Relaxed structures: FePt2Ni2

Films of FePt2Ni2 with (10-11) faces were cut to different thicknesses. Each has the bulk's composition, and bare surfaces. Indices refer to the conventional cell of the ordered crystal (R-3m). The in-plane lattice was held at the bulk's, and all atoms relaxed.

The (10-11) surface of FePt2Ni2 (R-3m), 4.6 Å film, spin-polarized, relaxed in PBEsol:
10
Lattice="10.6527 0.0046 0 -0.3294 2.6238 0 0 0 17.0871" pbc="T T F"
Pt 9.606 1.206 6.844
Ni 3.542 0.445 7.427
Fe 5.298 1.998 7.55
Ni 7.39 0.928 7.75
Pt 1.155 0.145 7.824
Ni 2.603 1.659 9.337
Pt 8.838 2.442 9.263
Fe 4.695 0.589 9.537
Ni 6.451 2.142 9.66
Pt 0.386 1.381 10.243

The (10-11) surface of FePt2Ni2 (R-3m), 6.9 Å film, spin-polarized, relaxed in PBEsol:
15
Lattice="10.6527 0.0046 0 -0.3294 2.6238 0 0 0 19.374" pbc="T T F"
Ni 3.682 0.462 6.71
Pt 1.319 0.166 7.327
Pt 9.503 1.193 7.362
Fe 5.241 1.991 7.617
Ni 7.171 0.9 8.552
Ni 3.063 1.717 8.679
Fe 4.996 0.627 9.687
Pt 0.789 1.432 9.712
Pt 8.874 2.447 9.662
Ni 6.6 2.161 10.695
Ni 2.821 0.354 10.822
Fe 4.422 1.888 11.757
Pt 0.489 0.061 12.012
Pt 8.673 1.089 12.047
Ni 6.31 0.792 12.664

The (10-11) surface of FePt2Ni2 (R-3m), 9.1 Å film, spin-polarized, relaxed in PBEsol:
20
Lattice="10.6527 0.0046 0 -0.3294 2.6238 0 0 0 21.6609" pbc="T T F"
Ni 3.465 0.435 6.901
Pt 9.374 1.177 7.007
Pt 1.135 0.142 7.648
Fe 5.085 1.971 7.673
Ni 7.094 0.891 8.437
Ni 2.974 1.706 8.885
Pt 8.93 2.454 9.294
Fe 5.011 0.629 9.76
Pt 0.759 1.428 10.053
Ni 6.701 2.174 10.62
Ni 2.962 0.372 11.041
Pt 8.903 1.118 11.608
Fe 4.651 1.916 11.901
Pt 0.732 0.092 12.367
Ni 6.688 0.84 12.776
Ni 2.568 1.655 13.224
Fe 4.577 0.575 13.988
Pt 8.528 2.403 14.013
Pt 0.288 1.369 14.654
Ni 6.197 2.11 14.76
